TaAg2Al5 (I4/mmm)

TaAg2Al5 was modelled from TaNi2Al5 (I4/mmm) by replacing Ni by Co, then replacing Co by Ag.

Our DFT code relaxed the cell in r2SCAN, with our DFT code's soft PAW datasets, plane waves to 500 eV, Gaussian smearing of 0.1 eV. A copy was also relaxed with the hybrid HSE06 (our DFT code) and PBEsol (our DFT code).

Computing times, on virtual CPUs of a shared Intel Xeon server
Method | k-points | One run
r2SCAN (our DFT code) | 9×9×9 | 1.7 min on 1 CPU
PBEsol (our DFT code) | 9×9×9 | 74 s on 1 CPU
TPSS (VASP) | 9×9×9 | not given
MS-PBEl (VASP) | 9×9×9 | not given
HSE06 (our DFT code) | 7×7×7 | 2.4 min on 6 CPUs
One run is the wall time to compute the 8-atom cell from scratch, at fixed geometry with those k-points, plus any analysis of its bands, orbitals and charges, which differs between methods.

HSE06 tends to make a metal's bands too wide and its moments too large, so a GGA is often nearer to measurement. The density of states is a broadened average over interpolated bands, and can be 20% or more from the value at the Fermi level itself.

The crystal is tetragonal (I4/mmm). Its primitive cell in fractional coordinates:
a, b, c = 3.878, 3.878, 9.074 Å; α, β, γ = 102.34°, 77.66°, 90°
Al 0.5 0.5 0
Al 0.6206 0.8794 0.7588
Al 0.3794 0.1206 0.2412
Al 0.1206 0.3794 0.7588
Al 0.8794 0.6206 0.2412
Ag 0.2707 0.7293 0.4586
Ag 0.7293 0.2707 0.5414
Ta 0 0 0

At 0 K, PBEsol finds no imaginary vibration at the zone centre.

Property | Method and value
Formation energy (eV/atom) | r2SCAN gives −0.138, HSE06 gives −0.159, PBEsol gives −0.148
Volume per atom (Å³) | r2SCAN gives 16.26, HSE06 gives 16.46, PBEsol gives 16.06
Bulk modulus (GPa) | r2SCAN gives 103, HSE06 gives 99, PBEsol gives 108
Density of states at E_F (states/eV per atom) | r2SCAN gives 0.30, HSE06 gives 0.27, PBEsol gives 0.32
Shear modulus (GPa) | r2SCAN gives 58, HSE06 gives 60, PBEsol gives 56
Debye temperature from elasticity (K) | r2SCAN gives 382, HSE06 gives 389, PBEsol gives 374

It has no band gap in r2SCAN, and the states at the Fermi level are mainly Al p and Ta d. It has none in HSE06 either.